Crystal record: RbGeSbBr6 (P312)

The starting structure is a calculated one from the Alexandria database (agm005092284).

Method
Structure relaxed by PBEsol in our DFT code. Also run on that structure: the hybrid HSE06 (our DFT code). Relaxed separately: the machine-learned potential SevenNet-0.

Computing times, on virtual CPUs of a shared AMD EPYC server
Method | k-points | One run
PBEsol (our DFT code) | 4×4×3 | 24 s on 1 CPU
r2SCAN (VASP) | 4×4×3 | not given
sX-LDA (VASP) | 2×2×2 | not given
HSE06 (our DFT code) | 2×2×2 | 49 s on 1 CPU
SevenNet-0 | n/a | under 1 s on 1 CPU
One run is the wall time to compute the 9-atom cell from scratch, at fixed geometry with those k-points, plus any analysis of its bands, orbitals and charges, which differs between methods. Semilocal runs correct the energies, forces and stresses of HSE06 (our DFT code) for a coarse k-mesh, and a single run's time leaves them out.

Spin-orbit coupling is left out of the properties listed below, though the crystal holds Sb. The formation energy's elemental references include the Br2 molecule. The HSE06 k-mesh is coarse, which can put its gap about 0.05 eV off.

Structure
data_RbGeSbBr6
_symmetry_space_group_name_H-M 'P312'
_symmetry_Int_Tables_number 149
_cell_length_a 7.169
_cell_length_b 7.169
_cell_length_c 7.583
_cell_angle_alpha 90
_cell_angle_beta 90
_cell_angle_gamma 120
loop_
_atom_site_label
_atom_site_fract_x
_atom_site_fract_y
_atom_site_fract_z
Ge1 0.3333 0.6667 0.5
Br1 0.0016 0.3722 0.2836
Rb1 0 0 0
Sb1 0.6667 0.3333 0.5

Stability
At 0 K, PBEsol finds no imaginary vibration at the zone centre, though SevenNet-0 finds it unstable, with imaginary vibration at the zone centre (down to 78i cm⁻¹).

Properties
Property | Method and value
Band gap (eV) | PBEsol gives 2.55, HSE06 gives 3.41
Formation energy (eV/atom) | PBEsol gives −1.001, SevenNet-0 gives −1.014
Volume per atom (Å³) | PBEsol gives 37.50, SevenNet-0 gives 40.80
Bulk modulus (GPa) | PBEsol gives 11
Harmonic-mean electron mass (m_e) | PBEsol gives 0.596, HSE06 gives 0.617
Shear modulus (GPa) | PBEsol gives 4

In PBEsol the gap is indirect; the valence edge is mainly Br p and Ge s. HLE16 in the program VASP disagrees on the harmonic-mean electron mass, giving 1.311 m_e.